Relaxed structures: PbGe

One point defect at a time was put into PbGe: Ge vacancy; Pb vacancy; Ge-on-Pb antisite. The perfect cell has 32 atoms. Its lattice was held, and the atoms relaxed.

A neutral Ge vacancy in PbGe (F-43m), 32-atom cell, relaxed in PBE (VASP):
{"group": "I-43m", "cell": {"a": 12.888}, "sites": [["Ge", "6b", 0, 0, 0.5], ["Ge", "24g", 0.0045, 0.245, 0.755], ["Pb", "8c", 0.1047, 0.1047, 0.8953], ["Pb", "24g", 0.1264, 0.1264, 0.3723]]}

A neutral Pb vacancy in PbGe (F-43m), 32-atom cell, relaxed in PBE (VASP):
{"group": "R3m", "cell": {"a": 18.226, "c": 11.161}, "sites": [["Ge", "3a", 0, 0, 0.0299], ["Ge", "9b", 0.0835, 0.1669, 0.417], ["Ge", "9b", 0.1573, 0.0786, 0.0676], ["Ge", "9b", 0.1675, 0.335, 0.0737], ["Ge", "18c", 0.0057, 0.2486, 0.7312], ["Pb", "9b", 0.0688, 0.1376, 0.6684], ["Pb", "9b", 0.1622, 0.0811, 0.3232], ["Pb", "9b", 0.1676, 0.3352, 0.3267], ["Pb", "18c", 0.0015, 0.2485, 0.9826]]}

A neutral Ge-on-Pb antisite in PbGe (F-43m), 32-atom cell, relaxed in PBE (VASP):
{"group": "I-43m", "cell": {"a": 12.888}, "sites": [["Ge", "2a", 0, 0, 0], ["Ge", "8c", 0.1153, 0.1153, 0.1153], ["Ge", "24g", 0.1243, 0.3731, 0.3731], ["Pb", "6b", 0, 0, 0.5], ["Pb", "24g", 0.0007, 0.2468, 0.7532]]}

A neutral Ge-on-Pb antisite in PbGe (F-43m), 32-atom cell, relaxed in LDA (CP2K):
{"group": "I-43m", "cell": {"a": 12.34}, "sites": [["Ge", "2a", 0, 0, 0], ["Ge", "8c", 0.1166, 0.1166, 0.1166], ["Ge", "24g", 0.1248, 0.3735, 0.3735], ["Pb", "6b", 0, 0, 0.5], ["Pb", "24g", 0.0004, 0.2473, 0.7527]]}
